Relaxed structures: MgLa2MnC

In MgLa2MnC, one C atom in 6 was replaced by N or Ge. All runs used one cell of 30 atoms, in which the atoms and the lattice relaxed.

MgLa2MnC (P4/mmm), spin-polarized, relaxed in r2SCAN:
{"group": "P4/mmm", "cell": {"a": 5.511, "c": 3.892}, "sites": [["C", "1d", 0.5, 0.5, 0.5], ["La", "2e", 0, 0.5, 0.5], ["Mg", "1a", 0, 0, 0], ["Mn", "1c", 0.5, 0.5, 0]]}

MgLa2MnC (P4/mmm), spin-polarized, relaxed in PBEsol:
{"group": "P4/mmm", "cell": {"a": 5.371, "c": 3.778}, "sites": [["C", "1d", 0.5, 0.5, 0.5], ["La", "2e", 0, 0.5, 0.5], ["Mg", "1a", 0, 0, 0], ["Mn", "1c", 0.5, 0.5, 0]]}

N substituting for C in MgLa2MnC (P4/mmm), 1 in 6, spin-polarized, relaxed in r2SCAN:
{"group": "I4/mmm", "cell": {"a": 7.758, "c": 23.407}, "sites": [["C", "2a", 0, 0, 0], ["C", "4e", 0, 0, 0.1658], ["C", "4e", 0, 0, 0.3326], ["La", "8h", 0.2436, 0.2436, 0.5], ["La", "16m", 0.2494, 0.2494, 0.1665], ["Mg", "4d", 0, 0.5, 0.25], ["Mg", "8g", 0, 0.5, 0.0829], ["Mn", "4e", 0, 0, 0.0823], ["Mn", "4e", 0, 0, 0.2496], ["Mn", "4e", 0, 0, 0.4155], ["N", "2b", 0, 0, 0.5]]}

N substituting for C in MgLa2MnC (P4/mmm), 1 in 6, spin-polarized, relaxed in PBEsol:
{"group": "I4/mmm", "cell": {"a": 7.573, "c": 22.559}, "sites": [["C", "2a", 0, 0, 0], ["C", "4e", 0, 0, 0.1673], ["C", "4e", 0, 0, 0.3351], ["La", "8h", 0.2468, 0.2468, 0.5], ["La", "16m", 0.2495, 0.2495, 0.3339], ["Mg", "4d", 0, 0.5, 0.25], ["Mg", "8g", 0, 0.5, 0.083], ["Mn", "4e", 0, 0, 0.0834], ["Mn", "4e", 0, 0, 0.2508], ["Mn", "4e", 0, 0, 0.4172], ["N", "2b", 0, 0, 0.5]]}

Ge substituting for C in MgLa2MnC (P4/mmm), 1 in 6, spin-polarized, relaxed in r2SCAN:
{"group": "I4/mmm", "cell": {"a": 7.871, "c": 24.233}, "sites": [["C", "2a", 0, 0, 0], ["C", "4e", 0, 0, 0.1653], ["C", "4e", 0, 0, 0.3255], ["Ge", "2b", 0, 0, 0.5], ["La", "8h", 0.2321, 0.2321, 0], ["La", "16m", 0.2481, 0.2481, 0.1684], ["Mg", "4d", 0, 0.5, 0.25], ["Mg", "8g", 0, 0.5, 0.0844], ["Mn", "4e", 0, 0, 0.0854], ["Mn", "4e", 0, 0, 0.2462], ["Mn", "4e", 0, 0, 0.4032]]}

Ge substituting for C in MgLa2MnC (P4/mmm), 1 in 6, spin-polarized, relaxed in PBEsol:
{"group": "I4/mmm", "cell": {"a": 7.694, "c": 23.338}, "sites": [["C", "2a", 0, 0, 0], ["C", "4e", 0, 0, 0.162], ["C", "4e", 0, 0, 0.323], ["Ge", "2b", 0, 0, 0.5], ["La", "8h", 0.2319, 0.2319, 0], ["La", "16m", 0.2477, 0.2477, 0.1677], ["Mg", "4d", 0, 0.5, 0.25], ["Mg", "8g", 0, 0.5, 0.0839], ["Mn", "4e", 0, 0, 0.0828], ["Mn", "4e", 0, 0, 0.2437], ["Mn", "4e", 0, 0, 0.4013]]}
